Relaxed structures: HfTi3N4

Biaxial strain was applied to HfTi3N4 in the (100) plane. Positive strain is tensile. Indices refer to the conventional cell of the ordered crystal (Cmmm). On the cubic axes of the simpler crystal in which Ti and Hf aren't told apart, (100) is of the type {110}. The atoms and the rest of the lattice relaxed, so that the only stress is the imposed one.

HfTi3N4 (Cmmm), +1% biaxial strain in the (100) plane, relaxed in r2SCAN (VASP):
{"group": "Cmmm", "cell": {"a": 6.061, "b": 8.726, "c": 3.093}, "sites": [["Hf", "2c", 0, 0.5, 0.5], ["N", "4g", 0.2445, 0, 0], ["N", "4j", 0, 0.2474, 0.5], ["Ti", "2d", 0, 0, 0.5], ["Ti", "4e", 0.25, 0.25, 0]]}

HfTi3N4 (Cmmm), +1% biaxial strain in the (100) plane, relaxed in PBEsol (VASP):
{"group": "Cmmm", "cell": {"a": 6.017, "b": 8.666, "c": 3.07}, "sites": [["Hf", "2c", 0, 0.5, 0.5], ["N", "4g", 0.2428, 0, 0], ["N", "4j", 0, 0.2467, 0.5], ["Ti", "2d", 0, 0, 0.5], ["Ti", "4e", 0.25, 0.25, 0]]}

HfTi3N4 (Cmmm), +2% biaxial strain in the (100) plane, relaxed in r2SCAN (VASP):
{"group": "Cmmm", "cell": {"a": 6.027, "b": 8.813, "c": 3.124}, "sites": [["Hf", "2c", 0, 0.5, 0.5], ["N", "4g", 0.2448, 0, 0], ["N", "4j", 0, 0.2479, 0.5], ["Ti", "2d", 0, 0, 0.5], ["Ti", "4e", 0.25, 0.25, 0]]}

HfTi3N4 (Cmmm), +2% biaxial strain in the (100) plane, relaxed in PBEsol (VASP):
{"group": "Cmmm", "cell": {"a": 5.982, "b": 8.752, "c": 3.1}, "sites": [["Hf", "2c", 0, 0.5, 0.5], ["N", "4g", 0.2431, 0, 0], ["N", "4j", 0, 0.2471, 0.5], ["Ti", "2d", 0, 0, 0.5], ["Ti", "4e", 0.25, 0.25, 0]]}

HfTi3N4 (Cmmm), +3% biaxial strain in the (100) plane, relaxed in r2SCAN (VASP):
{"group": "Cmmm", "cell": {"a": 5.995, "b": 8.899, "c": 3.154}, "sites": [["Hf", "2c", 0, 0.5, 0.5], ["N", "4g", 0.245, 0, 0], ["N", "4j", 0, 0.2484, 0.5], ["Ti", "2d", 0, 0, 0.5], ["Ti", "4e", 0.25, 0.25, 0]]}

HfTi3N4 (Cmmm), +3% biaxial strain in the (100) plane, relaxed in PBEsol (VASP):
{"group": "Cmmm", "cell": {"a": 5.949, "b": 8.837, "c": 3.131}, "sites": [["Hf", "2c", 0, 0.5, 0.5], ["N", "4g", 0.2433, 0, 0], ["N", "4j", 0, 0.2476, 0.5], ["Ti", "2d", 0, 0, 0.5], ["Ti", "4e", 0.25, 0.25, 0]]}

HfTi3N4 (Cmmm), +3% biaxial strain in the (100) plane, other dimensions held, relaxed in r2SCAN (VASP):
{"group": "Cmmm", "cell": {"a": 6.097, "b": 8.899, "c": 3.154}, "sites": [["Hf", "2c", 0, 0.5, 0.5], ["N", "4g", 0.2458, 0, 0], ["N", "4j", 0, 0.2484, 0.5], ["Ti", "2d", 0, 0, 0.5], ["Ti", "4e", 0.25, 0.25, 0]]}

HfTi3N4 (Cmmm), +3% biaxial strain in the (100) plane, other dimensions held, relaxed in PBEsol (VASP):
{"group": "Cmmm", "cell": {"a": 6.054, "b": 8.837, "c": 3.131}, "sites": [["Hf", "2c", 0, 0.5, 0.5], ["N", "4g", 0.244, 0, 0], ["N", "4j", 0, 0.2476, 0.5], ["Ti", "2d", 0, 0, 0.5], ["Ti", "4e", 0.25, 0.25, 0]]}
